Computed properties of HfCuSiP (P4/nmm)

This crystal was modelled from ZrCuSiP (P4/nmm) by replacing Zr by Hf.

We optimised the atoms and lattice with plane-wave r2SCAN in our DFT code, keeping the symmetry. For comparison we relaxed it with PBEsol (our DFT code).

Computing times, on virtual CPUs of a shared AMD EPYC server
Method | k-points | One run
r2SCAN (our DFT code) | 11×11×4 | 69 s on 1 CPU
PBEsol (our DFT code) | 11×11×4 | 46 s on 1 CPU
rMS-RPBEl (VASP) | 11×11×4 | not given
r2SCAN+rVV10 (our DFT code) | 11×11×4 | 48 s on 1 CPU
HSE06 (our DFT code) | 6×6×2 | 52 s on 2 CPUs
HISS+SOC (our DFT code) | 6×6×2 | 3.1 min on 6 CPUs
One run is the wall time to compute the 8-atom cell from scratch, at fixed geometry with those k-points, plus any analysis of its bands, orbitals and charges, which differs between methods.

The formation energy's elemental references include orthorhombic P. The resistivity is only the part that phonons cause in a perfect, ordered crystal, by the Boltzmann equation with harmonic phonons and no thermal expansion. In tests, half of 74 compounds measured 1.1 to 2 times r2SCAN's value, or 1.2 to 2.1 times PBEsol's, in part from their defects. A quarter measured more, carbides often several times as much, and a few about a third less than was computed. Spin-orbit coupling is left out, and can matter with Hf: in tests with Ta, W, Re, Ir and Pt, leaving it out put the resistivity 4 to 36% low. The mean over directions is the inverse of the mean conductivity, and is near a polycrystal's value.

The crystal is tetragonal (P4/nmm). Its primitive cell in JSON:
{"lattice_angstrom": [[3.5515, 0.0, 0.0], [0.0, 3.5515, 0.0], [0.0, 0.0, 9.4452]], "species": ["Si", "Si", "P", "P", "Cu", "Cu", "Hf", "Hf"], "fractional": [[0.0, 0.0, 0.5], [0.5, 0.5, 0.5], [0.5, 0.0, 0.8272], [0.0, 0.5, 0.1728], [0.0, 0.0, 0.0], [0.5, 0.5, 0.0], [0.5, 0.0, 0.2735], [0.0, 0.5, 0.7265]]}

Property | r2SCAN | PBEsol
Formation energy (eV/atom) | −0.709 | −0.745
Volume per atom (Å³) | 14.89 | 14.55
Resistivity from phonons at 300 K (mean over directions), in μΩ cm | 14.5 | 14.6
Bulk modulus (GPa) | n/a | 157

It has no band gap in r2SCAN.

At 0 K, r2SCAN finds no imaginary vibration in a supercell of 256 atoms.